GeSc2SeTeS2 (Imm2)

GeSc2SeTeS2 was modelled from GeSb2SeTe3 (Imm2; itself made from GeSb2Te4 by substitution) by replacing Sb by Sc, then replacing 66.7% of the Te by S in an ordered pattern.

PBEsol: plane-wave DFT (GPAW), gave the structure
PET-OMAD-S: machine-learned potential, relaxed for itself

Computing times, on virtual CPUs of a shared server
Method | k-points | One run
PBEsol (GPAW) | 6×6×6 | 3.3 min on 2 CPUs
PET-OMAD-S | n/a | under 1 s on 1 CPU
One run is the wall time to compute the 7-atom cell from scratch, at fixed geometry with those k-points, plus any analysis of its bands, orbitals and charges, which differs between methods.

Spin-orbit coupling is left out of the properties listed below, though the crystal holds Te. The formation energy's elemental references include the S8 molecule.

data_GeSc2SeTeS2
_symmetry_space_group_name_H-M 'Imm2'
_symmetry_Int_Tables_number 44
_cell_length_a 5.284
_cell_length_b 5.519
_cell_length_c 10.87
_cell_angle_alpha 90
_cell_angle_beta 90
_cell_angle_gamma 90
loop_
_atom_site_label
_atom_site_fract_x
_atom_site_fract_y
_atom_site_fract_z
Ge1 0 0 0.0185
Se1 0.5 0 0.4929
Sc1 0 0 0.484
Sc2 0.5 0 0.2436
S1 0.5 0 0.0095
Te1 0 0 0.7467
S2 0 0 0.2547

Ge has 3 S at 2.57 to 2.64, 2 Se at 2.77 and 1 Te at 2.95 Å.

At 0 K, PET-OMAD-S finds it unstable, with imaginary vibration at the zone centre (down to 55i cm⁻¹).

Band gap (eV): PBEsol gives 0.25
Formation energy (eV/atom): PBEsol gives −1.186, PET-OMAD-S gives −1.181
Volume per atom (Å³): PBEsol gives 22.65, PET-OMAD-S gives 22.73